Relaxed structures: AuCuSn2

Films of AuCuSn2 with (10-10) faces were cut to different thicknesses. Each has the bulk's composition, and bare surfaces. The in-plane lattice was held at the bulk's, and all atoms relaxed.

The (10-10) surface of AuCuSn2 (P-3m1), 3.7 Å film, relaxed in PBEsol (Quantum ESPRESSO):
4
Lattice="4.2289 0 0 0 5.2329 0 0 0 15.4431" pbc="T T F"
Sn 0 1.413 6.779
Au 2.114 0 7.722
Cu 2.114 2.616 7.722
Sn 0 3.82 8.664

The (10-10) surface of AuCuSn2 (P-3m1), 7.3 Å film, relaxed in PBEsol (Quantum ESPRESSO):
8
Lattice="4.2289 0 0 0 5.2329 0 0 0 19.1077" pbc="T T F"
Sn 0 1.407 6.748
Cu 2.114 2.592 7.811
Au 2.114 5.214 7.77
Sn 0 3.813 8.824
Sn 2.114 1.42 10.284
Au 0 0.019 11.338
Cu 0 2.641 11.296
Sn 2.114 3.826 12.36

The (10-10) surface of AuCuSn2 (P-3m1), 11.0 Å film, relaxed in PBEsol (Quantum ESPRESSO):
12
Lattice="4.2289 0 0 0 5.2329 0 0 0 22.7723" pbc="T T F"
Sn 0 1.445 6.686
Cu 2.114 2.619 7.803
Au 2.114 5.231 7.776
Sn 0 3.813 8.875
Sn 2.114 1.421 10.219
Au 0 0 11.386
Cu 0 2.616 11.386
Sn 2.114 3.812 12.553
Sn 0 1.42 13.897
Au 2.114 0.002 14.996
Cu 2.114 2.614 14.969
Sn 0 3.787 16.086

The (10-10) surface of AuCuSn2 (P-3m1), 14.7 Å film, relaxed in PBEsol (Quantum ESPRESSO):
16
Lattice="4.2289 0 0 0 5.2329 0 0 0 26.4369" pbc="T T F"
Sn 0 1.424 6.68
Cu 2.114 2.61 7.805
Au 2.114 5.218 7.785
Sn 0 3.799 8.881
Sn 2.114 1.428 10.214
Cu 0 2.626 11.395
Au 0 5.22 11.375
Sn 2.114 3.819 12.62
Sn 0 1.414 13.817
Cu 2.114 2.607 15.042
Au 2.114 0.013 15.062
Sn 0 3.805 16.223
Sn 2.114 1.434 17.556
Cu 0 2.623 18.632
Au 0 0.015 18.652
Sn 2.114 3.809 19.757
